Relaxed structures from a DFT study of Be on B's site in BN (P63/mmc)

They can include metastable forms and reference structures, such as a clean host or a free molecule. Learned potentials proposed many of the starting structures, and made any amorphous part.

A periodic cell (B47BeN48, net moment 1 μB), relaxed in DD-RSH-CAM:
96
Lattice="3.7508 -6.4965 6.5286 -7.5016 0 6.5286 -5.001 -8.662 0" pbc="T T T"
B -3.715 -9.403 1.632
N -6.339 -7.991 1.629
N -3.654 -7.998 1.63
Be -4.995 -7.273 1.626
B -2.472 -7.252 1.631
N -2.494 -5.773 1.631
N -5.003 -5.678 1.628
B -1.239 -5.052 1.632
B -3.703 -5.007 1.631
N -3.742 -3.59 1.632
N -1.245 -3.611 1.632
B -2.489 -2.88 1.632
B 0.01 -2.882 1.633
N -2.515 -1.46 1.633
N 0.005 -1.449 1.632
B -1.269 -0.732 1.631
B -3.752 -12.271 4.903
N -5.001 -11.548 4.898
N -2.5 -11.548 4.912
B -7.501 -10.104 4.891
B -5.002 -10.104 4.888
B -2.502 -10.104 4.896
N -8.752 -9.383 4.894
N -6.251 -9.383 4.891
N -3.75 -9.383 4.892
N -1.25 -9.383 4.9
B -8.752 -7.939 4.896
B -6.252 -7.94 4.876
B -3.75 -7.94 4.875
B -1.25 -7.938 4.892
N -7.501 -7.217 4.888
N -5 -7.217 4.871
N -2.5 -7.217 4.886
N 0 -7.217 4.897
B -7.502 -5.775 4.888
B -5.001 -5.775 4.883
B -2.499 -5.775 4.885
B 0 -5.774 4.898
N -6.251 -5.052 4.878
N -3.751 -5.052 4.876
N -1.25 -5.052 4.892
N 1.25 -5.051 4.905
B -6.252 -3.607 4.89
B -3.75 -3.607 4.887
B -1.25 -3.608 4.893
N -5.001 -2.886 4.886
N -2.501 -2.886 4.891
B -5.001 -1.441 4.897
B -3.773 -13.746 8.16
N -6.253 -12.276 8.162
N -3.757 -12.268 8.16
B -7.497 -11.556 8.162
B -5.009 -11.549 8.161
B -2.552 -11.497 8.159
N -9.973 -10.137 8.163
N -7.49 -10.115 8.163
N -5.003 -10.105 8.161
N -2.521 -10.078 8.16
B -8.737 -9.395 8.161
B -6.251 -9.384 8.161
B -3.771 -9.363 8.16
B -1.255 -9.372 8.16
N -8.715 -7.949 8.161
N -6.24 -7.942 8.16
N -3.758 -7.931 8.16
N -1.259 -7.944 8.161
B -7.484 -7.221 8.16
B -5.003 -7.212 8.161
B -2.507 -7.218 8.161
B -0.006 -7.224 8.161
N -7.495 -5.776 8.16
N -5.003 -5.774 8.159
N -2.509 -5.781 8.161
N -0.031 -5.782 8.161
B -6.25 -5.052 8.161
B -3.752 -5.059 8.161
B -1.265 -5.058 8.162
N -6.245 -3.614 8.161
N -3.741 -3.623 8.163
B -4.987 -2.903 8.162
B -7.501 -14.437 11.444
N -8.752 -13.713 11.448
N -6.251 -13.713 11.431
B -8.752 -12.271 11.435
B -6.25 -12.271 11.431
N -7.502 -11.548 11.44
N -5.001 -11.548 11.423
B -7.501 -10.104 11.429
B -5.001 -10.104 11.425
N -6.251 -9.383 11.427
N -3.751 -9.383 11.422
B -6.25 -7.938 11.429
B -3.751 -7.938 11.432
N -5.001 -7.217 11.43
N -2.5 -7.217 11.428
B -5.002 -5.775 11.445

A periodic cell (B47BeN48, charge -1), relaxed in DD-RSH-CAM:
96
Lattice="3.7508 -6.4965 6.5286 -7.5016 0 6.5286 -5.001 -8.662 0" pbc="T T T"
B -3.722 -9.393 1.633
N -6.342 -7.986 1.627
N -3.662 -7.995 1.633
Be -5.001 -7.219 1.628
B -2.483 -7.239 1.634
N -2.499 -5.774 1.633
N -5.008 -5.674 1.629
B -1.261 -5.051 1.633
B -3.765 -5.031 1.631
N -3.753 -3.586 1.633
N -1.25 -3.605 1.633
B -2.509 -2.887 1.633
B 0.001 -2.878 1.633
N -2.52 -1.46 1.633
N -0.001 -1.445 1.633
B -1.277 -0.721 1.629
B -3.75 -12.271 4.901
N -5.001 -11.549 4.894
N -2.501 -11.549 4.898
B -7.501 -10.105 4.888
B -5.001 -10.105 4.885
B -2.501 -10.106 4.894
N -8.752 -9.384 4.895
N -6.251 -9.384 4.888
N -3.751 -9.384 4.889
N -1.25 -9.384 4.895
B -8.752 -7.939 4.895
B -6.251 -7.94 4.873
B -3.751 -7.94 4.873
B -1.251 -7.94 4.892
N -7.502 -7.218 4.89
N -5.001 -7.218 4.879
N -2.5 -7.218 4.89
N 0 -7.218 4.897
B -7.501 -5.775 4.888
B -5.001 -5.775 4.874
B -2.501 -5.775 4.885
B 0.001 -5.774 4.899
N -6.251 -5.052 4.89
N -3.75 -5.052 4.889
N -1.25 -5.052 4.894
N 1.25 -5.053 4.9
B -6.251 -3.61 4.893
B -3.751 -3.61 4.888
B -1.25 -3.609 4.892
N -5 -2.887 4.894
N -2.5 -2.887 4.893
B -5.002 -1.443 4.899
B -3.774 -13.734 8.156
N -6.254 -12.274 8.162
N -3.759 -12.27 8.161
B -7.495 -11.552 8.162
B -4.995 -11.553 8.162
B -2.497 -11.523 8.16
N -9.975 -10.132 8.162
N -7.493 -10.111 8.162
N -5.004 -10.103 8.162
N -2.52 -10.074 8.161
B -8.74 -9.386 8.162
B -6.247 -9.385 8.161
B -3.759 -9.37 8.161
B -1.259 -9.374 8.161
N -8.717 -7.944 8.162
N -6.242 -7.941 8.162
N -3.76 -7.929 8.162
N -1.265 -7.933 8.161
B -7.488 -7.217 8.162
B -5.003 -7.212 8.161
B -2.508 -7.214 8.162
B -0.01 -7.22 8.161
N -7.503 -5.773 8.162
N -5.006 -5.772 8.161
N -2.517 -5.774 8.162
N -0.039 -5.779 8.162
B -6.257 -5.052 8.162
B -3.757 -5.052 8.162
B -1.267 -5.055 8.162
N -6.249 -3.614 8.162
N -3.745 -3.615 8.161
B -4.994 -2.897 8.162
B -7.502 -14.436 11.445
N -8.752 -13.715 11.439
N -6.251 -13.714 11.428
B -8.752 -12.271 11.444
B -6.252 -12.271 11.433
N -7.501 -11.549 11.429
N -5.001 -11.549 11.424
B -7.502 -10.106 11.43
B -5.001 -10.106 11.428
N -6.251 -9.384 11.427
N -3.75 -9.383 11.426
B -6.251 -7.94 11.432
B -3.751 -7.939 11.436
N -5.001 -7.218 11.431
N -2.5 -7.218 11.43
B -5.001 -5.774 11.447

A periodic cell (B47BeN48, net moment 1 μB), relaxed in DD-RSH-CAM:
96
Lattice="3.7508 -6.4965 6.5286 -7.5016 0 6.5286 -5.001 -8.662 0" pbc="T T T"
B -3.727 -9.456 1.633
N -6.351 -7.988 1.634
N -3.666 -7.989 1.634
Be -5.056 -7.187 1.635
B -2.427 -7.203 1.633
N -2.494 -5.776 1.632
N -5.01 -5.665 1.633
B -1.243 -5.05 1.632
B -3.772 -5.021 1.632
N -3.745 -3.588 1.631
N -1.248 -3.612 1.632
B -2.505 -2.884 1.632
B 0 -2.895 1.632
N -2.517 -1.458 1.633
N 0.005 -1.449 1.633
B -1.288 -0.72 1.633
B -3.751 -12.271 4.907
N -5.001 -11.548 4.896
N -2.501 -11.547 4.902
B -7.501 -10.106 4.89
B -5.003 -10.106 4.891
B -2.501 -10.106 4.898
N -8.752 -9.383 4.897
N -6.252 -9.383 4.888
N -3.752 -9.383 4.883
N -1.25 -9.383 4.893
B -8.751 -7.94 4.893
B -6.253 -7.94 4.873
B -3.752 -7.939 4.884
B -1.25 -7.94 4.893
N -7.503 -7.218 4.889
N -5.001 -7.218 4.869
N -2.501 -7.218 4.879
N -0.001 -7.218 4.897
B -7.501 -5.774 4.884
B -5.003 -5.773 4.871
B -2.502 -5.772 4.885
B -0.001 -5.773 4.901
N -6.252 -5.051 4.886
N -3.751 -5.052 4.883
N -1.251 -5.052 4.892
N 1.249 -5.052 4.904
B -6.252 -3.609 4.888
B -3.752 -3.608 4.887
B -1.251 -3.608 4.895
N -5.002 -2.886 4.891
N -2.501 -2.887 4.892
B -5.001 -1.444 4.895
B -3.786 -13.725 8.162
N -6.261 -12.269 8.162
N -3.763 -12.264 8.162
B -7.5 -11.552 8.162
B -5.003 -11.549 8.161
B -2.509 -11.513 8.161
N -9.985 -10.14 8.161
N -7.504 -10.105 8.16
N -5.008 -10.1 8.16
N -2.519 -10.069 8.159
B -8.74 -9.391 8.161
B -6.248 -9.384 8.16
B -3.762 -9.369 8.159
B -1.257 -9.374 8.159
N -8.715 -7.939 8.161
N -6.238 -7.94 8.16
N -3.755 -7.929 8.158
N -1.26 -7.936 8.16
B -7.47 -7.215 8.16
B -4.995 -7.215 8.16
B -2.504 -7.216 8.16
B -0.013 -7.217 8.161
N -7.495 -5.775 8.161
N -5.003 -5.775 8.162
N -2.513 -5.777 8.163
N -0.04 -5.778 8.162
B -6.246 -5.055 8.161
B -3.752 -5.06 8.162
B -1.268 -5.051 8.162
N -6.249 -3.614 8.161
N -3.744 -3.622 8.162
B -4.988 -2.917 8.162
B -7.503 -14.436 11.434
N -6.252 -13.714 11.438
B -8.753 -12.27 11.447
B -6.252 -12.269 11.43
N -7.502 -11.548 11.433
N -5.001 -11.549 11.425
B -7.501 -10.105 11.43
B -5.002 -10.105 11.424
N -6.251 -9.383 11.427
N -3.752 -9.383 11.425
B -6.252 -7.939 11.431
B -3.753 -7.94 11.431
N -5.002 -7.218 11.434
N -2.501 -7.217 11.437
B -5.003 -5.774 11.448
N -8.752 -13.714 11.45

A periodic cell (B47BeN48, charge +1, net moment 2 μB), relaxed in DD-RSH-CAM:
96
Lattice="3.7508 -6.4965 6.5286 -7.5016 0 6.5286 -5.001 -8.662 0" pbc="T T T"
N -2.494 -5.771 1.644
B -1.242 -5.051 1.62
N -3.746 -3.588 1.613
N -1.246 -3.607 1.612
B -2.503 -2.896 1.611
B 0.004 -2.9 1.613
N -2.513 -1.456 1.618
N 0.001 -1.442 1.633
B -3.717 -9.44 1.662
B -2.426 -7.2 1.668
N -5.006 -5.675 1.73
B -3.762 -5.021 1.657
B -1.28 -0.771 1.652
N -6.346 -7.981 1.766
N -3.658 -7.987 1.775
Be -5.002 -7.171 1.984
N -5.001 -7.215 4.806
B -5.002 -5.765 4.848
B -3.751 -12.267 4.906
N -5.001 -11.545 4.892
N -2.501 -11.546 4.908
B -7.503 -10.104 4.886
B -5.001 -10.104 4.884
B -2.499 -10.104 4.895
N -8.752 -9.38 4.889
N -6.252 -9.38 4.869
N -3.751 -9.38 4.871
N -1.25 -9.38 4.889
B -8.754 -7.937 4.891
B -6.256 -7.938 4.863
B -3.747 -7.939 4.862
B -1.249 -7.937 4.887
N -7.503 -7.215 4.87
N -2.5 -7.214 4.866
N 0 -7.214 4.896
B -7.503 -5.769 4.877
B -2.501 -5.769 4.876
B -0.001 -5.771 4.897
N -6.253 -5.049 4.871
N -3.751 -5.049 4.871
N -1.25 -5.048 4.889
N 1.25 -5.049 4.913
B -6.253 -3.604 4.879
B -3.752 -3.605 4.88
B -1.251 -3.605 4.89
N -5.002 -2.884 4.883
N -2.501 -2.883 4.886
B -5.002 -1.441 4.891
N -6.259 -12.263 8.149
B -7.505 -11.546 8.147
N -7.498 -10.102 8.147
N -5.005 -10.096 8.142
N -2.514 -10.073 8.143
B -6.246 -9.376 8.143
B -3.76 -9.365 8.139
B -1.255 -9.373 8.143
N -6.239 -7.934 8.139
N -3.753 -7.927 8.134
N -1.254 -7.93 8.141
B -7.473 -7.211 8.147
B -4.996 -7.21 8.14
B -2.507 -7.21 8.14
N -7.495 -5.771 8.145
N -5.003 -5.77 8.143
N -2.512 -5.772 8.146
B -6.247 -5.052 8.143
B -3.755 -5.054 8.144
B -1.281 -5.04 8.149
N -6.249 -3.608 8.144
N -3.747 -3.616 8.147
B -4.989 -2.909 8.149
B -3.829 -13.688 8.191
N -3.762 -12.261 8.172
B -5.011 -11.536 8.151
B -2.498 -11.508 8.187
N -9.985 -10.129 8.159
B -8.733 -9.388 8.158
N -8.717 -7.939 8.159
B -0.019 -7.215 8.15
N -0.037 -5.768 8.158
B -7.502 -14.433 11.437
N -6.252 -13.712 11.438
B -8.752 -12.267 11.449
B -6.252 -12.266 11.432
N -7.502 -11.546 11.437
N -5.002 -11.545 11.419
B -7.501 -10.103 11.428
B -5.002 -10.102 11.419
N -6.252 -9.379 11.424
N -3.752 -9.38 11.419
B -6.252 -7.937 11.426
B -3.752 -7.938 11.427
N -5.001 -7.214 11.44
N -2.501 -7.215 11.436
B -5.002 -5.771 11.439
N -8.752 -13.712 11.456
